Relaxed structures: GaVO4

Hydrostatic pressure was applied to GaVO4. The atoms and the lattice relaxed at each pressure.

GaVO4 (Cmmm), at 5 GPa, relaxed in PBEsol (Quantum ESPRESSO):
{"group": "Cmmm", "cell": {"a": 6.245, "b": 6.494, "c": 2.841}, "sites": [["Ga", "2a", 0, 0, 0], ["O", "4h", 0.2057, 0, 0.5], ["O", "4i", 0, 0.3121, 0], ["V", "2c", 0, 0.5, 0.5]]}

GaVO4 (Cmmm), at 10 GPa, relaxed in PBEsol (Quantum ESPRESSO):
{"group": "Cmmm", "cell": {"a": 6.208, "b": 6.423, "c": 2.83}, "sites": [["Ga", "2a", 0, 0, 0], ["O", "4h", 0.206, 0, 0.5], ["O", "4i", 0, 0.3106, 0], ["V", "2c", 0, 0.5, 0.5]]}

GaVO4 (Cmmm), at 15 GPa, relaxed in PBEsol (Quantum ESPRESSO):
{"group": "Cmmm", "cell": {"a": 6.173, "b": 6.363, "c": 2.818}, "sites": [["Ga", "2a", 0, 0, 0], ["O", "4h", 0.2063, 0, 0.5], ["O", "4i", 0, 0.3095, 0], ["V", "2c", 0, 0.5, 0.5]]}
